Relaxed structures: VPt3

Biaxial strain was applied to VPt3 in the (111) plane. Positive strain is tensile. The atoms and the rest of the lattice relaxed, so that the only stress is the imposed one.

VPt3 (Pm-3m), -0.5% biaxial strain in the (111) plane, spin-polarized, relaxed in PBE (VASP):
{"group": "R-3m", "cell": {"a": 5.512, "c": 6.809}, "sites": [["Pt", "9e", 0, 0.5, 0], ["V", "3a", 0, 0, 0]]}

VPt3 (Pm-3m), -1% biaxial strain in the (111) plane, spin-polarized, relaxed in PBE (VASP):
{"group": "R-3m", "cell": {"a": 5.484, "c": 6.834}, "sites": [["Pt", "9e", 0, 0.5, 0], ["V", "3a", 0, 0, 0]]}

VPt3 (Pm-3m), -1.5% biaxial strain in the (111) plane, spin-polarized, relaxed in PBE (VASP):
{"group": "R-3m", "cell": {"a": 5.456, "c": 6.859}, "sites": [["Pt", "9e", 0, 0.5, 0], ["V", "3a", 0, 0, 0]]}

VPt3 (Pm-3m), -1.5% biaxial strain in the (111) plane, other dimensions held, spin-polarized, relaxed in PBE (VASP):
{"group": "R-3m", "cell": {"a": 5.456, "c": 6.784}, "sites": [["Pt", "9e", 0, 0.5, 0], ["V", "3a", 0, 0, 0]]}
